Relaxed structures: CuInTe2

Films of CuInTe2 with (110) faces were cut to different thicknesses. Each has the bulk's composition, and bare surfaces. The in-plane lattice was held at the bulk's, and all atoms relaxed.

The (110) surface of CuInTe2 (I-42d), 6.5 Å film, relaxed in PBEsol (GPAW):
12
Lattice="7.5691 -0.0005 0 -2.5376 7.1311 0 0 0 17.6794" pbc="T T F"
Te 6.301 0.959 6.507
Te 1.101 4.271 6.47
Cu -1.059 3.354 7.309
In 1.484 6.778 7.439
Te 4.641 4.384 8.632
In 7.543 0.018 8.84
Cu 1.973 3.948 8.84
Te 2.457 1.289 9.048
In -0.857 3.461 10.241
Cu 1.517 7.004 10.371
Te 6.24 0.873 11.173
Te 1.376 4.662 11.21
